Relaxed structures: K2AuBi

The amount of Zn in K2AuBi was varied, by putting it in place of one Au atom in cells of 32 and 16 atoms. In each cell the atoms and the lattice relaxed.

K2AuBi (Cmcm), relaxed in r2SCAN:
{"group": "Cmcm", "cell": {"a": 10.71, "b": 7.884, "c": 6.727}, "sites": [["Au", "4a", 0, 0, 0], ["Bi", "4c", 0, 0.2758, 0.75], ["K", "8g", 0.1692, 0.3185, 0.25]]}

K2AuBi (Cmcm), relaxed in r2SCAN+D3(BJ):
{"group": "Cmcm", "cell": {"a": 10.541, "b": 7.875, "c": 6.57}, "sites": [["Au", "4a", 0, 0, 0], ["Bi", "4c", 0, 0.2794, 0.75], ["K", "8g", 0.1707, 0.3228, 0.25]]}

K2AuBi (Cmcm), relaxed in HSE06:
{"group": "Cmcm", "cell": {"a": 10.77, "b": 7.983, "c": 6.717}, "sites": [["Au", "4a", 0, 0, 0], ["Bi", "4c", 0, 0.2723, 0.75], ["K", "8g", 0.1706, 0.3259, 0.25]]}

Zn substituting for Au in K2AuBi (Cmcm), 12.5% Zn, relaxed in r2SCAN:
{"group": "P2/m", "cell": {"a": 10.391, "b": 10.686, "c": 10.483, "beta": 101.92}, "sites": [["Au", "1e", 0.5, 0.5, 0], ["Au", "1f", 0, 0.5, 0.5], ["Au", "1g", 0.5, 0, 0.5], ["Au", "2m", 0.1947, 0, 0.2166], ["Au", "2n", 0.2476, 0.5, 0.7465], ["Bi", "2m", 0.2344, 0, 0.4862], ["Bi", "2m", 0.2552, 0, 0.9676], ["Bi", "2n", 0.0139, 0.5, 0.24], ["Bi", "2n", 0.4896, 0.5, 0.2601], ["K", "4o", 0.0536, 0.1775, 0.6973], ["K", "4o", 0.2118, 0.3302, 0.034], ["K", "4o", 0.2888, 0.332, 0.4592], ["K", "4o", 0.4748, 0.166, 0.784], ["Zn", "1a", 0, 0, 0]]}

Zn substituting for Au in K2AuBi (Cmcm), 12.5% Zn, relaxed in PBEsol:
{"group": "P2/m", "cell": {"a": 10.28, "b": 10.63, "c": 10.37, "beta": 102.4}, "sites": [["Au", "1e", 0.5, 0.5, 0], ["Au", "1f", 0, 0.5, 0.5], ["Au", "1g", 0.5, 0, 0.5], ["Au", "2m", 0.1972, 0, 0.2182], ["Au", "2n", 0.2441, 0.5, 0.7413], ["Bi", "2m", 0.2333, 0, 0.4885], ["Bi", "2m", 0.2566, 0, 0.9686], ["Bi", "2n", 0.0172, 0.5, 0.2391], ["Bi", "2n", 0.491, 0.5, 0.2614], ["K", "4o", 0.0534, 0.1795, 0.6976], ["K", "4o", 0.2119, 0.33, 0.0336], ["K", "4o", 0.2899, 0.3305, 0.4576], ["K", "4o", 0.4731, 0.1677, 0.7844], ["Zn", "1a", 0, 0, 0]]}

Zn substituting for Au in K2AuBi (Cmcm), 12.5% Zn, relaxed in r2SCAN+D3(BJ):
{"group": "P2/m", "cell": {"a": 10.289, "b": 10.515, "c": 10.375, "beta": 102.77}, "sites": [["Au", "1e", 0.5, 0.5, 0], ["Au", "1f", 0, 0.5, 0.5], ["Au", "1g", 0.5, 0, 0.5], ["Au", "2m", 0.1966, 0, 0.2193], ["Au", "2n", 0.2477, 0.5, 0.747], ["Bi", "2m", 0.2336, 0, 0.4913], ["Bi", "2m", 0.2562, 0, 0.9685], ["Bi", "2n", 0.0154, 0.5, 0.238], ["Bi", "2n", 0.488, 0.5, 0.2617], ["K", "4o", 0.0539, 0.1787, 0.6963], ["K", "4o", 0.21, 0.329, 0.037], ["K", "4o", 0.291, 0.3302, 0.4574], ["K", "4o", 0.4708, 0.167, 0.7858], ["Zn", "1a", 0, 0, 0]]}

Zn substituting for Au in K2AuBi (Cmcm), 12.5% Zn, relaxed in HSE06:
{"group": "P2/m", "cell": {"a": 10.413, "b": 10.802, "c": 10.503, "beta": 101.26}, "sites": [["Au", "1e", 0.5, 0.5, 0], ["Au", "1f", 0, 0.5, 0.5], ["Au", "1g", 0.5, 0, 0.5], ["Au", "2m", 0.2016, 0, 0.2189], ["Au", "2n", 0.2496, 0.5, 0.7484], ["Bi", "2m", 0.2353, 0, 0.4869], ["Bi", "2m", 0.2531, 0, 0.9671], ["Bi", "2n", 0.012, 0.5, 0.2402], ["Bi", "2n", 0.4883, 0.5, 0.2595], ["K", "4o", 0.0526, 0.1767, 0.6973], ["K", "4o", 0.2098, 0.3292, 0.0359], ["K", "4o", 0.2895, 0.3305, 0.4582], ["K", "4o", 0.4727, 0.1679, 0.7848], ["Zn", "1a", 0, 0, 0]]}

Zn substituting for Au in K2AuBi (Cmcm), 25% Zn, relaxed in r2SCAN:
{"group": "C2/m", "cell": {"a": 15.13, "b": 10.691, "c": 8.251, "beta": 122.38}, "sites": [["Au", "2d", 0, 0.5, 0.5], ["Au", "4i", 0.211, 0, 0.2426], ["Bi", "4i", 0.1151, 0, 0.8407], ["Bi", "4i", 0.1317, 0.5, 0.3664], ["K", "8j", 0.1241, 0.333, 0.9526], ["K", "8j", 0.1278, 0.1781, 0.4799], ["Zn", "2a", 0, 0, 0]]}

Zn substituting for Au in K2AuBi (Cmcm), 25% Zn, relaxed in PBEsol:
{"group": "C2/m", "cell": {"a": 14.969, "b": 10.665, "c": 8.136, "beta": 122.37}, "sites": [["Au", "2d", 0, 0.5, 0.5], ["Au", "4i", 0.2144, 0, 0.2407], ["Bi", "4i", 0.1146, 0, 0.8367], ["Bi", "4i", 0.132, 0.5, 0.3643], ["K", "8j", 0.1244, 0.3325, 0.951], ["K", "8j", 0.1278, 0.179, 0.4768], ["Zn", "2a", 0, 0, 0]]}

Zn substituting for Au in K2AuBi (Cmcm), 25% Zn, relaxed in r2SCAN+D3(BJ):
{"group": "C2/m", "cell": {"a": 14.944, "b": 10.534, "c": 8.186, "beta": 122.58}, "sites": [["Au", "2d", 0, 0.5, 0.5], ["Au", "4i", 0.2131, 0, 0.2445], ["Bi", "4i", 0.116, 0, 0.8399], ["Bi", "4i", 0.1305, 0.5, 0.3603], ["K", "8j", 0.1244, 0.3318, 0.9554], ["K", "8j", 0.1278, 0.1795, 0.482], ["Zn", "2a", 0, 0, 0]]}

Zn substituting for Au in K2AuBi (Cmcm), 25% Zn, relaxed in HSE06:
{"group": "C2/m", "cell": {"a": 15.237, "b": 10.798, "c": 8.284, "beta": 122.25}, "sites": [["Au", "2d", 0, 0.5, 0.5], ["Au", "4i", 0.2176, 0, 0.2423], ["Bi", "4i", 0.1151, 0, 0.8434], ["Bi", "4i", 0.1317, 0.5, 0.3686], ["K", "8j", 0.124, 0.3324, 0.9546], ["K", "8j", 0.1279, 0.1777, 0.4789], ["Zn", "2a", 0, 0, 0]]}
